Tetragonal FeCo4Zn2Sn from first principles

FeCo4Zn2Sn was modelled from FeIr4Zn2Sn (P4/mmm) by replacing Ir by Co.

We optimised the atoms and lattice with plane-wave PBEsol in VASP, keeping the symmetry. We then ran the hybrid HSE06 (our DFT code) on the result. For comparison we relaxed it with the machine-learned potential MACE-MPA-0.

Computing times, on virtual CPUs of a shared AMD EPYC server
Method | k-points | One run
PBEsol (VASP) | 9×9×6 | not given
r2SCAN (our DFT code) | 9×9×6 | 2.4 min on 2 CPUs
HSE06 (our DFT code) | 7×7×5 | 54 s on 8 CPUs
MACE-MPA-0 | n/a | under 1 s on 1 CPU
PBEsol+DMFT (w2dynamics) | 10×10×8 | not given
One run is the wall time to compute the 8-atom cell from scratch, at fixed geometry with those k-points, plus any analysis of its bands, orbitals and charges, which differs between methods. DMFT's k-points and times are for primitive cells, which can have fewer atoms, and one run covers its bands and all the iterations of its loop.

The anisotropy is the energy with the spins across an axis, as a mean over such directions, less that with them along it. Here that axis is the crystal's main axis of symmetry. It is the spin-orbit part alone, with no dipolar or shape energy, for a perfectly ordered crystal at 0 K, from the magnetic force theorem on a finer k-mesh than the one listed (in the first method, 16×16×11). In tests on 17 metals, PBEsol gave the measured sign for 16, but came within a factor of two for only 10. HSE06 tends to make a metal's bands too wide and its moments too large, so a GGA is often nearer to measurement. Bulk FeCo4Zn2Sn was computed with parallel spins. At its relaxed geometry under PBEsol, the lower of two antiparallel starts ends within 15 meV per magnetic atom, so the true order is left open.

Tetragonal, P4/mmm (No. 123), with a = 4.047 Å, c = 5.847 Å
Fe 1a (0, 0, 0)
Zn 1b (0, 0, 1/2), 1c (1/2, 1/2, 0)
Sn 1d (1/2, 1/2, 1/2)
Co 4i (0, 1/2, 0.234)

At 0 K, PBEsol in our DFT code finds no imaginary vibration at the zone centre.

Formation energy (eV/atom): PBEsol gives −0.024, MACE-MPA-0 gives 0.005
Spin moment per atom (μB): PBEsol gives 0.62, HSE06 gives 1.11
Volume per atom (Å³): PBEsol gives 11.97, MACE-MPA-0 gives 12.66
Magnetocrystalline anisotropy (positive for an easy axis), in meV/atom: PBEsol gives −0.018

It has no band gap in PBEsol, and the states at the Fermi level are mainly Co d. It has none in HSE06 either. Dynamical mean-field theory (PBEsol+DMFT in w2dynamics; U = 7.3 eV and J = 0.88 eV on Co d; U = 6.6 eV and J = 0.82 eV on Fe d) describes the paramagnet at 600 K. Such results depend on U and J. The paramagnet is a bad metal, in which d electrons of Fe scatter too strongly to form quasiparticles, so it has no mass enhancement. It has unscreened d moments of up to 2.5 μB.